Orthorhombic CrFePtNi from first principles

The starting structure is that of PtMn (P4/mmm), with half of the Pt replaced by Ni and Mn replaced by equal parts of Cr and Fe in one ordered arrangement.

Structure relaxed by r2SCAN in the program VASP. Relaxed separately: PBEsol (VASP) and the machine-learned potential MACE-MPA-0.

Computing times, on virtual CPUs of a shared Intel Xeon server
Method | k-points | One run
r2SCAN (VASP) | 8×8×7 | not given
r2SCAN (GPAW) | 8×8×7 | 17 min on 8 CPUs
PBEsol (VASP) | 8×8×7 | not given
revTPSS (VASP) | 8×8×7 | not given
MACE-MPA-0 | n/a | under 1 s on 1 CPU
One run is the wall time to compute the 8-atom cell from scratch, at fixed geometry with those k-points, plus any analysis of its bands, orbitals and charges, which differs between methods.

r2SCAN tends to overstate a metal's moments. The density of states is a broadened average over interpolated bands, and can be 20% or more from the value at the Fermi level itself. Bulk CrFePtNi was computed with one antiparallel order, which can lower its symmetry. At its relaxed geometry under PBEsol, the parallel order ends about 45 meV per magnetic atom higher, and no other order was tried. That test may not hold for r2SCAN, which finds much larger moments.

The crystal is orthorhombic (Pmm2). Its 8-atom cell in POSCAR format:
CrFePtNi
1.0
-3.6175 0 -2.7058
3.6175 0 -2.7058
0 -5.2627 0
Cr Fe Ni Pt
2 2 2 2
Direct
0 0 0.9819
0.5 0.5 0.982
0 0 0.5186
0.5 0.5 0.5186
0.5 0 0.7474
0 0.5 0.7474
0.5 0 0.252
0 0.5 0.252

Property | r2SCAN | PBEsol | MACE-MPA-0
Formation energy (eV/atom) | −0.169 | −0.112 | −0.077
Spin moment per atom (μB) | 0.01 | 0.00 | n/a
Volume per atom (Å³) | 12.88 | 12.13 | 12.86
Bulk modulus (GPa) | n/a | n/a | 169
Density of states within 0.4 eV of E_F (states/eV per atom) | 0.78 | 0.96 | n/a

It has no band gap in r2SCAN, and the states at the Fermi level are mainly Cr d and Ni d. Local-orbital PBEsol in the program CP2K has no result, as it didn't converge within the allowed steps.

At 0 K, MACE-MPA-0 finds no imaginary vibration in a supercell of 64 atoms.